Relaxed structures from a DFT study of interstitial Si in Pb2ZrTiO6 (R3m)

They can include metastable forms and reference structures, such as a clean host or a free molecule. Learned potentials proposed many of the starting structures, and made any amorphous part.

A periodic cell (O78Pb26SiTi13Zr13, charge +1, atomic moments summing to 0.7 μB), relaxed in r2SCAN:
131
Lattice="11.4679 -3.3105 4.7477 8.6009 1.6552 -9.4954 2.867 8.2762 9.4954" pbc="T T T"
O 9.939 2.413 -7.616
Ti 8.72 1.51 -6.23
O 10.06 0.514 -5.435
O 7.213 0.718 -5.313
O 12.927 0.807 -5.288
O 15.79 0.879 -5.259
O 8.926 2.924 -5.001
Pb 11.382 3.346 -4.807
Zr 17.104 -0.082 -4.058
Zr 11.463 -0.01 -3.878
O 12.954 -0.909 -2.855
O 15.668 -0.855 -2.866
O 11.317 1.76 -2.923
O 12.839 4.019 -2.852
O 10.122 4.204 -2.901
O 5.775 1.71 -2.802
O 7.064 4.125 -2.804
O 18.652 -0.646 -2.574
O 17.385 1.571 -2.589
Pb 11.138 6.435 -2.584
Pb 8.628 1.706 -2.527
Pb 14.32 1.744 -2.451
Si 18.538 0.77 -1.673
Ti 14.283 -1.678 -1.53
Ti 5.74 3.284 -1.46
Ti 11.431 3.318 -1.524
Ti 17.123 3.471 -1.476
O 2.75 0.03 -0.589
O 8.566 -0.032 -0.551
O 4.284 2.434 -0.56
O 12.832 2.427 -0.605
O 9.991 2.489 -0.589
O 15.672 2.551 -0.569
O 16.929 5.116 -0.648
O 9.971 7.307 -0.611
O 14.269 -0.033 -0.531
O 7.126 2.465 -0.491
O 11.458 4.936 -0.541
O 12.891 7.531 -0.479
O 18.477 2.923 -0.287
Pb 5.82 -0.035 -0.073
Pb 11.473 -0.038 -0.07
Pb 14.329 4.984 -0.05
Pb 8.604 5.056 -0.13
Pb 16.764 -0.212 0.102
Zr 19.906 1.541 0.621
Zr 8.604 1.709 0.841
Zr 11.456 6.625 0.847
Zr 2.945 1.592 0.869
Zr 14.263 1.69 0.874
Zr 17.236 6.618 0.895
O 20.184 3.322 1.79
O 11.271 8.44 1.775
O 11.543 -1.583 1.875
O 10.041 0.636 1.854
O 4.425 0.713 1.869
O 7.145 0.669 1.872
O 12.731 0.841 1.881
O 2.932 3.37 1.884
O 14.221 3.445 1.856
O 18.662 5.567 1.868
O 7.206 5.666 1.912
O 9.909 5.754 1.878
O 15.64 5.762 1.862
O 15.764 0.834 1.973
O 8.621 3.35 1.966
O 12.935 5.825 1.957
Pb 8.637 -1.394 2.154
Pb 17.311 3.22 2.218
Pb 14.485 8.118 2.25
Pb 14.247 -1.725 2.309
Pb 5.775 3.394 2.298
Pb 11.497 3.371 2.316
Pb 8.64 8.281 2.307
Ti 11.459 0.008 3.229
Ti 20.07 4.943 3.212
Ti 8.598 4.987 3.228
Ti 5.709 0.033 3.251
Ti 14.345 4.938 3.255
O 5.754 1.668 4.139
O 18.661 3.966 4.142
O 10.039 -0.892 4.181
O 12.885 -0.82 4.193
O 11.389 1.645 4.179
O 7.222 4.062 4.228
O 10.033 4.15 4.206
O 12.885 4.132 4.186
O 15.738 4.052 4.176
O 4.341 4.174 4.212
O 8.562 6.609 4.189
O 14.468 6.551 4.225
O 17.123 1.588 4.268
O 20.057 6.481 4.311
Pb 14.514 1.7 4.598
Pb 8.572 1.861 4.592
Pb 11.48 6.617 4.689
Pb 17.103 6.61 4.699
Pb 5.732 6.71 4.716
Zr 5.7 3.322 5.638
Zr 17.22 3.313 5.612
Zr 11.432 3.354 5.637
Zr 8.629 8.248 5.629
Pb 11.989 0.252 6.544
O 7.204 2.251 6.544
O 12.981 2.446 6.634
O 15.68 2.429 6.636
O 9.893 2.468 6.648
O 17.209 5.061 6.596
O 10.09 7.321 6.646
O 4.415 7.409 6.609
O 7.099 7.391 6.635
O 12.793 7.401 6.612
O 5.825 5.018 6.724
O 11.524 5.05 6.668
Pb 8.543 5.125 7.036
Pb 14.277 4.966 7.053
Ti 14.39 1.683 8.005
Ti 5.699 6.565 8.003
Ti 11.478 6.618 8.011
O 12.919 0.784 8.858
O 15.77 5.722 8.916
O 18.616 5.774 8.939
O 14.313 3.294 8.954
O 10.034 5.783 8.963
O 12.938 5.839 8.952
O 7.17 5.932 8.996
Pb 11.452 3.188 9.428
Pb 3.048 8.241 9.359
Zr 14.299 4.928 10.396
O 12.798 4.082 11.44
O 8.617 6.661 11.444

A periodic cell (O78Pb26SiTi13Zr13, charge +3, atomic moments summing to 0.7 μB), relaxed in r2SCAN:
131
Lattice="11.4679 -3.3105 4.7477 8.6009 1.6552 -9.4954 2.867 8.2762 9.4954" pbc="T T T"
O 9.955 2.442 -7.64
Ti 8.674 1.586 -6.31
O 8.396 3.419 -5.452
O 7.186 0.822 -5.304
O 10.01 0.896 -5.267
O 12.926 0.852 -5.301
O 15.788 0.881 -5.283
Pb 11.607 3.361 -4.798
Zr 17.12 -0.054 -4.061
Zr 11.49 0.048 -3.871
Zr 8.646 4.959 -3.876
O 12.98 -0.881 -2.877
O 15.685 -0.883 -2.885
O 10.122 4.045 -2.886
O 12.85 4.102 -2.863
O 11.523 1.77 -2.848
O 7.104 4.131 -2.783
O 18.655 -0.589 -2.664
O 17.433 1.547 -2.675
O 5.766 1.706 -2.72
Pb 11.555 6.662 -2.454
Pb 8.68 1.709 -2.424
Pb 14.325 1.664 -2.415
Si 18.496 0.744 -1.576
Ti 14.301 -1.675 -1.548
Ti 5.835 3.328 -1.481
Ti 11.509 3.342 -1.493
Ti 17.168 3.401 -1.524
O 18.641 2.244 -0.707
O 2.862 0.007 -0.561
O 14.322 -0.003 -0.554
O 10.057 2.493 -0.558
O 12.909 2.473 -0.554
O 10.025 7.332 -0.62
O 12.913 7.472 -0.564
O 8.573 0.02 -0.549
O 4.299 2.528 -0.53
O 7.194 2.511 -0.487
O 15.784 2.485 -0.546
O 17.286 4.899 -0.484
O 11.499 4.963 -0.537
Pb 5.89 0.014 -0.061
Pb 11.583 0.023 -0.05
Pb 8.691 5.031 -0.057
Pb 14.35 5.089 -0.023
Pb 16.716 -0.237 0.084
Zr 2.975 1.629 0.88
Zr 8.662 1.712 0.889
Zr 14.341 1.755 0.907
Zr 11.481 6.708 0.856
O 19.981 3.402 1.809
O 11.316 8.486 1.843
O 11.473 -1.582 1.909
O 10.098 0.71 1.91
O 4.421 0.775 1.917
O 7.123 0.768 1.883
O 12.819 0.787 1.891
O 2.874 3.414 1.891
O 8.605 3.412 1.937
O 14.277 3.467 1.912
O 10.011 5.734 1.9
O 7.298 5.763 1.925
O 12.963 5.788 1.879
O 15.685 5.797 1.896
O 18.764 5.763 1.937
O 15.807 0.866 2.019
Pb 8.835 -1.489 2.166
Pb 14.403 -1.618 2.345
Pb 17.356 3.272 2.281
Pb 5.874 3.351 2.302
Pb 11.567 3.547 2.261
Pb 8.619 8.306 2.336
Pb 14.593 8.283 2.256
Ti 5.783 0.052 3.249
Ti 11.525 0.061 3.243
Ti 20.107 4.972 3.234
Ti 8.64 5 3.262
Ti 14.391 5.007 3.261
O 10.065 -0.864 4.161
O 12.89 -0.839 4.232
O 5.722 1.682 4.182
O 7.222 4.12 4.216
O 10.039 4.12 4.213
O 15.764 4.148 4.214
O 18.669 4.102 4.18
O 4.363 4.15 4.224
O 12.882 4.224 4.183
O 8.619 6.63 4.21
O 14.369 6.662 4.189
O 11.451 1.625 4.266
O 17.181 1.664 4.255
O 20.187 6.534 4.277
Pb 11.637 -3.145 4.586
Pb 14.628 1.679 4.586
Pb 8.802 1.8 4.622
Pb 5.82 6.629 4.738
Pb 17.136 6.607 4.691
Pb 11.547 6.67 4.715
Zr 5.812 3.309 5.649
Zr 17.273 3.321 5.64
Zr 11.518 3.396 5.622
Zr 8.673 8.283 5.644
O 7.298 2.297 6.625
O 9.976 2.448 6.619
O 13.003 2.435 6.638
O 15.729 2.428 6.64
O 17.177 5.074 6.629
O 10.113 7.339 6.647
O 4.431 7.38 6.632
O 7.142 7.364 6.647
O 12.818 7.448 6.648
Pb 12.031 0.343 6.653
O 5.774 5.043 6.664
O 11.507 5.089 6.671
Pb 14.388 4.969 7.043
Pb 8.714 5.125 7.051
Ti 14.457 1.687 8.043
Ti 5.802 6.616 8.005
Ti 11.538 6.65 8.016
O 12.963 0.854 8.935
O 14.373 3.336 8.923
O 15.744 5.811 8.919
O 18.62 5.798 8.95
O 7.179 5.761 8.96
O 10.041 5.826 8.953
O 12.9 5.803 8.983
Pb 11.579 3.34 9.443
Zr 8.691 4.975 10.407
Zr 14.399 4.962 10.382
O 12.872 4.027 11.373
O 8.55 6.718 11.407

A periodic cell (O36Pb12SiTi6Zr6, charge +2), relaxed in r2SCAN:
61
Lattice="5.7339 -6.621 -4.7477 -2.867 8.2762 -4.7477 5.7339 6.621 4.7477" pbc="T T T"
O 4.238 2.421 -7.538
Ti 2.944 1.638 -6.349
Si 1.109 3.954 -6.178
O 2.586 3.387 -5.4
O 1.356 5.516 -5.393
O 4.226 0.763 -5.29
O 7.122 5.707 -5.321
O 4.311 5.823 -5.287
O 5.746 -1.729 -5.127
Pb 3.111 -1.615 -5.084
Pb 5.884 3.437 -4.843
Zr 5.727 0.072 -3.887
Zr 2.916 4.973 -3.923
Zr 8.604 5.14 -3.864
Pb 6.168 -3.017 -2.882
O 5.838 1.78 -2.865
O 4.336 3.993 -2.918
O 7.078 4.15 -2.867
O 2.746 6.691 -2.906
O 8.328 6.866 -2.856
O 4.197 8.997 -2.92
O 1.519 9.056 -2.853
O 4.233 -0.878 -2.807
O 7.25 -0.855 -2.843
O 1.368 4.049 -2.76
Pb 8.537 1.662 -2.601
O 7.12 9.318 -2.61
O 0.378 1.371 -2.482
Pb 2.851 1.771 -2.545
O -1.456 4.567 -2.51
Pb 0.119 6.61 -2.531
Pb 5.801 6.718 -2.44
Ti 2.847 -1.591 -1.582
Ti 2.848 8.274 -1.557
Ti 8.665 -1.645 -1.508
Ti 5.708 3.329 -1.544
Ti 0.052 3.352 -1.525
O 2.804 -0.036 -0.553
O 4.28 2.468 -0.584
O 10.008 2.477 -0.612
O 5.615 4.955 -0.599
O 1.424 7.43 -0.576
O 8.665 -0.024 -0.521
O 7.131 2.516 -0.53
O 4.258 7.416 -0.529
O 7.149 7.421 -0.501
O 2.858 9.909 -0.523
O 4.268 12.429 -0.524
Pb 0.107 0.24 -0.357
O 1.349 2.505 -0.365
Pb 5.774 0 -0.093
Pb 3.017 5.069 -0.132
Pb 5.188 9.593 0.316
Zr 8.537 1.643 0.684
Zr 2.917 1.649 0.852
Zr 5.868 6.519 0.86
O 2.822 3.404 1.891
O 7.255 5.427 1.854
O 4.251 5.708 1.898
O 8.765 3.162 2.138
Pb 5.81 3.313 2.308

A periodic cell (O78Pb26SiTi13Zr13, charge +2), relaxed in r2SCAN:
131
Lattice="11.4679 -3.3105 4.7477 8.6009 1.6552 -9.4954 2.867 8.2762 9.4954" pbc="T T T"
O 9.981 2.448 -7.571
Ti 8.631 1.631 -6.253
O 10.001 0.843 -5.256
O 7.108 0.921 -5.321
O 12.838 0.944 -5.298
O 8.514 3.34 -5.315
O 15.702 0.909 -5.198
Pb 11.641 3.304 -4.952
Zr 17.228 -0.002 -3.88
Zr 8.698 4.923 -3.882
Zr 11.526 0.018 -3.842
O 15.753 -0.997 -2.892
O 13.062 -0.811 -2.86
O 18.771 -0.848 -2.905
O 5.575 1.881 -2.926
O 7.037 4.138 -2.882
O 17.211 1.702 -2.797
O 12.882 4.031 -2.816
O 10.137 4.1 -2.819
O 11.378 1.702 -2.739
Pb 14.482 1.79 -2.562
Pb 8.845 1.623 -2.489
Pb 11.551 6.652 -2.435
Ti 5.778 3.267 -1.578
Ti 14.332 -1.666 -1.522
Ti 11.491 3.353 -1.514
Ti 17.212 3.354 -1.499
O 8.673 0.042 -0.559
O 4.296 2.437 -0.557
O 15.738 2.517 -0.575
O 11.434 4.998 -0.56
O 17.154 4.997 -0.571
O 14.462 -0.054 -0.538
O 2.871 -0.004 -0.498
O 12.867 2.529 -0.473
O 18.589 2.518 -0.498
O 7.097 2.572 -0.52
O 9.993 2.561 -0.542
O 12.942 7.423 -0.536
O 10.053 7.46 -0.513
Pb 17.399 0.063 -0.188
Pb 11.369 -0.023 -0.104
Pb 5.666 0.056 -0.051
Pb 8.764 4.974 -0.056
Pb 14.464 5.09 -0.124
Zr 14.245 1.58 0.701
Zr 2.855 1.744 0.908
Zr 8.59 1.701 0.87
Zr 11.513 6.646 0.901
O 11.237 -1.555 1.815
O 12.816 0.644 1.825
O 4.349 0.686 1.835
O 13.026 5.63 1.833
O 7.047 0.842 1.915
O 10.111 0.857 1.887
O 8.608 3.438 1.882
O 20.052 3.391 1.9
O 10.016 5.709 1.902
O 15.692 5.734 1.852
O 18.729 5.714 1.865
O 7.29 5.786 1.875
O 11.496 8.365 1.948
Pb 17.707 3.556 1.96
O 15.711 1.085 2.138
O 14.458 3.205 2.102
Pb 8.682 -1.673 2.253
Pb 14.36 -1.688 2.311
Pb 5.746 3.263 2.255
Pb 11.444 3.341 2.304
Pb 8.601 8.291 2.298
Pb 14.444 8.469 2.263
O 3.245 3.123 2.479
Ti 11.425 -0.042 3.148
Ti 5.78 0.022 3.249
Ti 14.274 5.083 3.21
Si 15.425 2.38 3.292
Ti 8.597 4.971 3.253
Ti 20.147 4.993 3.283
O 12.748 -1.084 4.058
O 9.955 -0.766 4.148
O 16.921 1.779 4.069
O 15.706 3.924 4.063
O 20.085 6.668 4.132
O 11.587 1.606 4.201
O 5.593 1.74 4.153
O 9.989 4.044 4.181
O 7.146 4.164 4.188
O 18.648 4.182 4.179
O 12.829 4.284 4.19
O 8.643 6.609 4.226
O 14.425 6.609 4.216
O 4.275 4.386 4.541
Pb 11.534 -3.251 4.687
Pb 8.675 1.676 4.694
Pb 5.787 6.627 4.713
Pb 17.261 6.602 4.706
Pb 11.475 6.673 4.722
Pb 13.853 1.207 4.931
Zr 17.218 3.266 5.638
Zr 11.478 3.373 5.618
Zr 8.603 8.328 5.611
Zr 5.771 3.36 5.657
O 7.254 2.339 6.594
O 9.975 2.391 6.623
O 17.069 5.042 6.558
O 11.369 5.099 6.635
O 12.813 7.415 6.617
O 10.104 7.478 6.638
O 12.994 2.533 6.683
O 4.396 7.402 6.661
O 7.111 7.446 6.68
O 15.743 2.372 6.764
O 5.858 5.046 6.757
Pb 14.363 4.845 7.022
Pb 11.392 0.037 7.063
Pb 8.658 5.093 7.056
Ti 11.476 6.646 8.005
Ti 5.767 6.655 8.033
Ti 14.459 1.61 8.081
O 14.272 3.363 8.947
O 18.595 5.673 8.875
O 12.861 5.773 8.918
O 15.76 5.819 8.935
O 10.01 5.866 8.944
O 12.854 0.906 8.951
O 7.184 5.85 9.012
Pb 11.679 3.289 9.353
Zr 8.634 5.029 10.39
Zr 14.371 4.956 10.352
O 12.839 4.055 11.37
O 8.611 6.72 11.473

A periodic cell (O36Pb12SiTi6Zr6, charge +2), relaxed in r2SCAN:
61
Lattice="5.7339 -6.621 -4.7477 -2.867 8.2762 -4.7477 5.7339 6.621 4.7477" pbc="T T T"
O 4.269 2.398 -7.587
Ti 2.825 1.579 -6.257
O 6.071 -1.486 -5.419
O 4.327 0.788 -5.332
O 2.87 3.212 -5.294
Pb 5.307 3.377 -5.339
O 4.31 5.506 -5.333
O 1.386 5.72 -5.261
O 7.174 5.739 -5.295
O 4.494 -3.711 -4.997
O 5.396 7.882 -4.958
Zr 5.663 -0.11 -3.91
Zr 2.859 4.966 -3.877
Zr 8.664 5.003 -3.91
Si 7.532 2.236 -3.826
O 6.06 1.704 -3.004
O 7.22 3.766 -3.003
O 1.447 3.91 -2.915
O 4.383 3.941 -2.883
O 7.223 8.972 -2.872
O 4.222 -0.958 -2.823
O 7.204 -1.01 -2.819
O -1.25 4.166 -2.815
O 8.521 6.663 -2.833
O 1.48 8.938 -2.842
O 4.206 9.093 -2.77
O 2.826 6.626 -2.745
Pb 5.524 -3.338 -2.555
Pb 2.734 1.804 -2.56
Pb 5.798 6.71 -2.646
Pb -0.011 6.779 -2.585
Pb 9.182 1.314 -2.07
Ti 2.984 8.217 -1.655
Ti 5.716 3.288 -1.581
Ti 8.525 -1.762 -1.467
Ti 2.849 -1.68 -1.518
Ti 0.046 3.459 -1.483
O 4.397 2.288 -0.649
O 1.504 2.502 -0.588
O 5.824 4.861 -0.608
O 4.341 7.382 -0.609
O 4.278 12.279 -0.585
O 2.761 -0.107 -0.533
O 7.143 2.408 -0.496
O 7.198 7.406 -0.512
O 1.536 7.622 -0.278
O 2.742 9.713 -0.283
Pb 5.779 0.138 -0.209
Pb 0.055 0.029 -0.108
Pb 8.489 4.844 -0.097
Pb 5.739 9.95 -0.061
Pb 2.809 5.003 -0.023
Zr 2.903 1.635 0.785
Zr 8.605 1.649 0.816
Zr 5.74 6.588 0.776
O 2.957 3.304 1.906
O 8.625 3.328 1.919
O 7.178 5.599 1.873
O 4.225 5.721 1.942
O 5.707 8.302 1.918
Pb 5.68 3.465 2.216

A periodic cell (O78Pb26SiTi13Zr13, charge +2), relaxed in r2SCAN:
131
Lattice="11.4679 -3.3105 4.7477 8.6009 1.6552 -9.4954 2.867 8.2762 9.4954" pbc="T T T"
O 9.962 2.493 -7.567
Ti 8.7 1.638 -6.396
O 10.116 0.848 -5.36
O 12.947 0.82 -5.293
O 7.276 1.032 -5.032
O 8.477 3.13 -5.027
Pb 11.448 3.31 -4.724
Zr 11.467 -0.028 -3.889
Zr 17.199 0.003 -3.899
Zr 8.667 5.068 -3.885
Si 7.52 2.272 -3.826
O 6.027 1.76 -3.034
O 7.209 3.822 -3.033
O 12.978 -0.914 -2.864
O 18.76 -0.827 -2.853
O 17.264 1.752 -2.874
O 12.894 4.01 -2.891
O 15.724 -0.871 -2.836
O 11.444 1.74 -2.814
O 10.183 4.183 -2.78
Pb 14.179 1.815 -2.486
Pb 11.507 6.788 -2.445
Pb 9.154 1.389 -2.05
Ti 14.247 -1.679 -1.521
Ti 5.74 3.327 -1.534
Ti 17.193 3.355 -1.506
Ti 11.507 3.513 -1.415
O 4.325 2.463 -0.66
O 14.337 -0.023 -0.552
O 2.842 0.062 -0.58
O 15.771 2.382 -0.611
O 12.946 2.534 -0.551
O 18.644 2.485 -0.565
O 11.759 5.159 -0.618
Pb 16.744 0.2 -0.49
O 7.118 2.516 -0.497
O 17.091 4.902 -0.49
O 10.024 7.43 -0.543
O 12.89 7.605 -0.485
O 8.279 -0.339 -0.288
O 10.22 3.021 -0.152
Pb 5.791 0.069 -0.072
Pb 8.614 5.001 -0.093
Pb 11.51 0.002 -0.026
Pb 14.331 5.044 -0.04
Zr 8.604 1.7 0.838
Zr 2.892 1.674 0.858
Zr 14.31 1.715 0.918
Zr 11.472 6.696 0.893
Zr 17.184 6.653 0.89
O 15.888 0.744 1.789
O 2.925 3.437 1.825
O 10.03 5.597 1.796
O 11.488 -1.573 1.868
O 4.396 0.813 1.897
O 10.102 0.758 1.851
O 12.822 0.78 1.89
O 7.082 0.866 1.907
O 14.426 3.45 1.891
O 18.705 5.742 1.887
O 7.297 5.824 1.87
O 12.987 5.76 1.905
O 15.686 5.829 1.94
O 8.504 3.386 1.976
O 19.991 3.381 1.953
O 11.391 8.367 2.022
Pb 8.553 -1.527 2.226
Pb 11.339 3.447 2.18
Pb 8.354 8.296 2.185
Pb 14.235 -1.595 2.277
Pb 5.805 3.216 2.267
Pb 17.17 3.451 2.276
Pb 14.4 8.265 2.325
Ti 5.747 0.029 3.246
Ti 11.447 0.043 3.244
Ti 8.569 4.976 3.222
Ti 14.301 4.971 3.267
Ti 20.056 4.992 3.265
O 17.247 1.674 4.09
O 8.713 6.696 4.1
O 10.08 -0.88 4.171
O 7.222 -0.765 4.168
O 12.896 -0.827 4.169
O 11.432 1.615 4.233
O 5.79 1.685 4.182
O 4.294 4.142 4.196
O 12.959 4.107 4.224
O 7.174 4.226 4.226
O 10.036 4.193 4.187
O 15.806 4.191 4.182
O 18.615 4.204 4.206
O 14.323 6.629 4.22
O 20.098 6.612 4.216
Pb 11.399 -3.15 4.603
Pb 8.511 1.652 4.685
Pb 14.27 1.683 4.698
Pb 5.572 6.643 4.685
Pb 11.41 6.635 4.736
Pb 17.185 6.59 4.693
Zr 11.424 3.32 5.567
Zr 17.176 3.282 5.588
Zr 5.732 3.371 5.621
Zr 8.522 8.178 5.567
O 7.249 2.421 6.621
O 12.942 2.395 6.619
O 15.655 2.469 6.614
O 11.591 5.046 6.586
O 17.289 5.053 6.615
O 4.333 7.384 6.625
O 7.031 7.434 6.628
O 9.962 2.448 6.685
O 5.681 5.069 6.693
O 9.997 7.217 6.66
O 12.748 7.505 6.697
Pb 11.346 0.187 6.968
Pb 14.184 4.851 7.019
Pb 8.508 4.986 7.04
Ti 14.347 1.605 7.971
Ti 11.362 6.533 8.02
Ti 5.716 6.685 8.029
O 12.908 0.711 8.894
O 14.336 3.268 8.915
O 10.029 5.486 8.86
O 12.864 5.715 8.919
O 15.774 5.741 8.936
O 7.176 5.835 8.93
O 18.635 5.788 8.907
Pb 11.394 3.389 9.433
Zr 14.273 4.971 10.35
O 12.815 4.047 11.395
O 8.69 6.763 11.352

A periodic cell (O36Pb12SiTi6Zr6, charge +2), relaxed in r2SCAN:
61
Lattice="5.7339 -6.621 -4.7477 -2.867 8.2762 -4.7477 5.7339 6.621 4.7477" pbc="T T T"
O 4.263 2.405 -7.604
Ti 2.872 1.688 -6.235
Ti 5.728 6.593 -5.743
O 5.84 -1.728 -5.29
O 4.329 0.848 -5.267
O 2.849 3.308 -5.303
O 1.438 5.769 -5.323
O 4.326 5.655 -5.157
O 7.168 5.745 -5.104
Pb 2.872 -1.609 -4.769
Pb 5.757 3.295 -4.782
Zr 5.744 -0.005 -3.929
Zr 2.809 4.979 -3.893
Zr 8.666 4.995 -3.802
O 2.87 6.939 -3.117
O 1.29 3.844 -2.986
O 4.392 3.896 -2.955
O 4.262 -0.87 -2.857
O 5.881 1.679 -2.864
O 7.132 4.071 -2.796
O 8.584 6.72 -2.766
O 1.442 9.133 -2.791
O 7.271 9.119 -2.8
O 7.311 -0.944 -2.716
O 4.168 9.28 -2.742
Pb 2.881 1.729 -2.562
Pb 5.535 -3.363 -2.48
Pb 8.596 1.888 -2.511
Pb -0.049 6.91 -2.544
Pb 5.891 6.642 -2.41
Pb 3.015 11.501 -2.412
Ti 2.886 8.358 -1.571
Ti 2.857 -1.628 -1.482
Ti -0.014 3.302 -1.506
Ti 5.753 3.296 -1.523
Pb 2.797 5.201 -1.127
O 1.424 2.386 -0.593
O 4.302 2.466 -0.572
O 5.664 4.955 -0.596
O 1.482 7.319 -0.647
O 4.239 7.339 -0.623
O 2.908 -0.041 -0.468
O 10.064 2.423 -0.499
O 7.175 2.512 -0.511
O 7.157 7.45 -0.487
O 2.843 9.892 -0.461
O 4.33 12.385 -0.518
O 8.506 -0.065 -0.247
Pb 5.689 0.074 -0.169
Pb 5.722 9.842 -0.075
Pb 0.035 0.151 -0.049
Zr 2.887 1.697 0.8
Zr 8.591 1.703 0.899
Zr 5.714 6.586 0.867
Si 2.859 4.964 1.284
O 8.642 3.461 1.907
O 7.213 5.724 1.917
O 5.584 8.262 1.894
O 2.863 3.477 1.972
O 4.34 10.617 1.98
O 4.132 5.677 2.05

A periodic cell (O78Pb26SiTi13Zr13, charge +2), relaxed in r2SCAN:
131
Lattice="11.4679 -3.3105 4.7477 8.6009 1.6552 -9.4954 2.867 8.2762 9.4954" pbc="T T T"
O 9.95 2.46 -7.612
Ti 8.617 1.716 -6.235
O 12.934 0.764 -5.325
O 15.765 0.823 -5.307
O 7.173 0.862 -5.287
O 10.08 0.898 -5.327
O 8.619 3.331 -5.249
Pb 11.457 3.38 -4.796
Zr 11.457 0.071 -3.863
Zr 8.598 5 -3.922
Zr 17.19 0.049 -3.809
O 5.713 1.816 -2.874
O 11.5 1.833 -2.884
O 7.09 4.148 -2.874
O 10.082 4.151 -2.85
O 12.923 -0.885 -2.839
O 15.622 -0.838 -2.826
O 18.73 -0.818 -2.808
O 17.105 1.755 -2.811
O 12.763 4.211 -2.85
Pb 8.629 1.763 -2.47
Pb 14.396 1.681 -2.435
Pb 11.633 6.504 -2.435
Ti 14.353 -1.629 -1.491
Ti 5.733 3.326 -1.488
Ti 11.481 3.331 -1.489
Ti 17.18 3.334 -1.524
O 2.836 0.003 -0.583
O 4.309 2.459 -0.576
O 7.171 2.497 -0.571
O 10.037 2.484 -0.572
O 12.915 2.531 -0.556
O 18.664 2.513 -0.619
O 8.568 -0.011 -0.531
O 14.312 0.006 -0.539
O 15.78 2.492 -0.537
O 11.473 4.981 -0.531
O 12.922 7.439 -0.544
O 10.054 7.437 -0.38
Pb 5.745 0.021 -0.043
Pb 11.473 -0.004 -0.039
Pb 17.215 0.087 -0.033
Pb 14.364 4.949 -0.026
Pb 8.616 4.962 0.001
Zr 2.89 1.664 0.883
Zr 8.592 1.689 0.861
Zr 14.311 1.654 0.875
Zr 11.517 6.629 0.943
O 11.425 -1.589 1.862
O 4.383 0.699 1.862
O 10.067 0.725 1.878
O 7.101 0.764 1.89
O 12.793 0.76 1.866
O 15.864 0.845 1.899
O 2.975 3.363 1.913
O 8.616 3.42 1.875
O 14.425 3.412 1.879
O 7.233 5.721 1.945
O 9.974 5.747 1.92
O 13.047 5.732 1.897
O 15.752 5.754 1.882
O 11.487 8.398 1.922
O 20.079 3.503 1.978
O 18.779 5.712 2.018
Pb 14.306 -1.637 2.315
Pb 8.579 -1.423 2.291
Pb 17.01 3.232 2.318
Pb 5.691 3.349 2.321
Pb 11.437 3.324 2.275
Pb 14.35 8.31 2.314
Pb 8.671 8.289 2.389
Ti 11.456 0.003 3.247
Ti 5.728 0.002 3.251
Ti 8.592 4.987 3.258
Ti 14.341 4.984 3.266
Ti 20.073 4.97 3.735
O 11.451 1.656 4.114
O 10.031 4.093 4.131
O 12.918 4.092 4.12
O 10.021 -0.818 4.218
O 12.894 -0.831 4.186
O 5.663 1.647 4.186
O 17.195 1.655 4.218
O 7.187 4.121 4.219
O 15.777 4.136 4.206
O 4.297 4.182 4.198
O 8.643 6.622 4.223
O 14.316 6.617 4.224
O 18.645 4.106 4.383
O 20.064 6.613 4.422
Pb 11.465 6.711 4.608
Pb 14.329 1.641 4.668
Pb 8.589 1.697 4.657
Pb 5.726 6.654 4.716
Pb 17.136 6.676 4.733
Pb 11.496 -3.237 4.753
Zr 11.469 3.348 5.536
Zr 5.751 3.316 5.622
Zr 8.596 8.349 5.644
Zr 17.178 3.3 5.69
O 11.498 5.257 6.342
O 9.886 2.324 6.451
O 13.004 2.275 6.456
O 5.698 5.076 6.636
O 4.341 7.397 6.611
O 7.081 7.382 6.619
O 12.765 7.57 6.642
O 7.195 2.414 6.666
O 15.659 2.43 6.656
O 17.109 5.071 6.673
O 10.046 7.441 6.685
Pb 11.453 0.07 6.993
Pb 14.467 5.062 6.992
Pb 8.535 5.17 6.971
Ti 11.478 6.73 7.916
Ti 14.335 1.661 7.975
Ti 5.707 6.642 8.002
Pb 11.438 3.526 8.329
O 10.096 5.678 8.826
O 12.857 5.74 8.842
O 12.882 0.838 8.892
O 8.68 3.314 8.899
O 14.232 3.322 8.882
O 7.203 5.818 8.924
O 18.609 5.781 8.94
O 15.726 5.8 8.956
Zr 8.61 4.972 10.308
Zr 14.318 4.97 10.315
Si 11.463 3.335 10.765
O 8.691 6.692 11.336
O 12.743 4.073 11.506

A periodic cell (O36Pb12SiTi6Zr6, charge +4), relaxed in r2SCAN:
61
Lattice="5.7339 -6.621 -4.7477 -2.867 8.2762 -4.7477 5.7339 6.621 4.7477" pbc="T T T"
O 4.249 2.5 -7.581
Ti 2.782 1.596 -6.208
O 1.625 5.986 -5.42
O 4.06 5.98 -5.437
O 5.598 -1.602 -5.322
O 4.265 0.861 -5.256
O 2.977 3.305 -5.27
O 7.075 5.82 -5.218
Pb 5.478 3.271 -4.937
Zr 5.763 0.096 -4.073
Zr 2.787 4.945 -3.869
Zr 8.499 4.897 -3.868
O 4.443 4.28 -2.954
Pb 5.883 -3.908 -2.936
O 5.559 1.825 -2.89
O 1.367 4.097 -2.757
O 8.71 6.729 -2.845
O 2.97 6.76 -2.81
O 7.331 9.14 -2.848
O 1.609 9.185 -2.821
O 4.246 9.164 -2.807
O 4.48 -0.914 -2.635
O 6.924 -0.912 -2.622
O 7.139 4.122 -2.643
Pb -0.258 6.441 -2.634
Pb 2.953 1.58 -2.505
Pb 8.762 1.555 -2.514
Pb 5.559 6.491 -2.523
Pb 2.959 11.419 -2.492
Si 5.699 -1.593 -1.663
Ti 2.746 -1.661 -1.581
Ti 8.695 -1.652 -1.56
Ti 0.021 3.324 -1.555
Ti 5.755 3.287 -1.571
Ti 2.879 8.215 -1.455
O 2.813 0.039 -0.558
O 4.154 2.6 -0.608
O 8.574 0.027 -0.538
O 9.917 2.626 -0.548
O 5.549 4.998 -0.529
O 7.148 7.495 -0.493
O 4.356 7.56 -0.509
O 2.981 9.973 -0.532
O 4.334 12.493 -0.481
O 1.257 2.514 -0.391
O 6.978 2.461 -0.415
O 1.537 7.496 -0.414
Pb 3.014 4.802 -0.185
Pb 8.684 4.778 -0.245
Pb 5.554 9.794 -0.138
Pb 5.862 0.311 0.175
Zr 2.936 1.622 0.826
Zr 8.662 1.644 0.833
Zr 5.763 6.586 0.849
O 2.825 3.44 1.891
O 8.553 3.449 1.897
O 7.319 5.838 1.92
O 4.08 5.854 1.893
O 5.581 8.38 1.921
O 4.397 10.824 1.881
Pb 5.852 6.456 4.613
